Relaxed structures: VTa2NbC4

One point defect at a time was put into VTa2NbC4: V vacancy; Nb vacancy. The perfect cell has 32 atoms. Its lattice was held, and the atoms relaxed.

A neutral V vacancy in VTa2NbC4 (R3m), 32-atom cell, relaxed in r2SCAN:
{"group": "R3m", "cell": {"a": 6.236, "c": 30.305}, "sites": [["C", "3a", 0, 0, 0.1266], ["C", "3a", 0, 0, 0.374], ["C", "3a", 0, 0, 0.6206], ["C", "3a", 0, 0, 0.8783], ["C", "9b", 0.0017, 0.5008, 0.3742], ["C", "9b", 0.0091, 0.5046, 0.6214], ["C", "9b", 0.1675, 0.3349, 0.4596], ["C", "9b", 0.1705, 0.341, 0.2099], ["Nb", "3a", 0, 0, 0.0008], ["Nb", "9b", 0.0068, 0.5034, 0.9946], ["Ta", "3a", 0, 0, 0.5033], ["Ta", "3a", 0, 0, 0.7483], ["Ta", "9b", 0.1678, 0.3355, 0.0834], ["Ta", "9b", 0.1692, 0.3383, 0.8383], ["V", "9b", 0.1747, 0.3495, 0.5845]]}

A neutral V vacancy in VTa2NbC4 (R3m), 32-atom cell, relaxed in PBEsol:
{"group": "R3m", "cell": {"a": 6.199, "c": 30.104}, "sites": [["C", "3a", 0, 0, 0.1212], ["C", "3a", 0, 0, 0.3796], ["C", "3a", 0, 0, 0.6264], ["C", "3a", 0, 0, 0.8733], ["C", "9b", 0.0016, 0.5008, 0.8735], ["C", "9b", 0.0069, 0.5035, 0.1222], ["C", "9b", 0.1674, 0.3349, 0.9595], ["C", "9b", 0.1702, 0.3405, 0.7121], ["Nb", "3a", 0, 0, 0.0005], ["Nb", "9b", 0.1695, 0.339, 0.3383], ["Ta", "3a", 0, 0, 0.2507], ["Ta", "3a", 0, 0, 0.4978], ["Ta", "9b", 0.0011, 0.5006, 0.2501], ["Ta", "9b", 0.0047, 0.5023, 0.4951], ["V", "9b", 0.0075, 0.5037, 0.7495]]}

A neutral Nb vacancy in VTa2NbC4 (R3m), 32-atom cell, relaxed in r2SCAN:
{"group": "R3m", "cell": {"a": 6.236, "c": 30.305}, "sites": [["C", "3a", 0, 0, 0.1259], ["C", "3a", 0, 0, 0.3735], ["C", "3a", 0, 0, 0.6209], ["C", "3a", 0, 0, 0.8781], ["C", "9b", 0.0012, 0.5006, 0.6216], ["C", "9b", 0.0029, 0.5015, 0.8783], ["C", "9b", 0.0031, 0.5016, 0.1262], ["C", "9b", 0.0071, 0.5036, 0.3755], ["Nb", "9b", 0.0036, 0.5018, 0.9959], ["Ta", "3a", 0, 0, 0.5051], ["Ta", "3a", 0, 0, 0.7507], ["Ta", "9b", 0.0031, 0.5016, 0.5029], ["Ta", "9b", 0.0046, 0.5023, 0.7481], ["V", "3a", 0, 0, 0.2458], ["V", "9b", 0.1788, 0.3576, 0.5858]]}

A neutral Nb vacancy in VTa2NbC4 (R3m), 32-atom cell, relaxed in PBEsol:
{"group": "R3m", "cell": {"a": 6.199, "c": 30.104}, "sites": [["C", "3a", 0, 0, 0.1216], ["C", "3a", 0, 0, 0.3796], ["C", "3a", 0, 0, 0.6268], ["C", "3a", 0, 0, 0.874], ["C", "9b", 0.1676, 0.3353, 0.4544], ["C", "9b", 0.1679, 0.3358, 0.7116], ["C", "9b", 0.1681, 0.3361, 0.2071], ["C", "9b", 0.1693, 0.3387, 0.9586], ["Nb", "9b", 0.168, 0.336, 0.3372], ["Ta", "3a", 0, 0, 0.2492], ["Ta", "3a", 0, 0, 0.4952], ["Ta", "9b", 0.168, 0.336, 0.8303], ["Ta", "9b", 0.1686, 0.3372, 0.5851], ["V", "3a", 0, 0, 0.7533], ["V", "9b", 0.0216, 0.5108, 0.748]]}
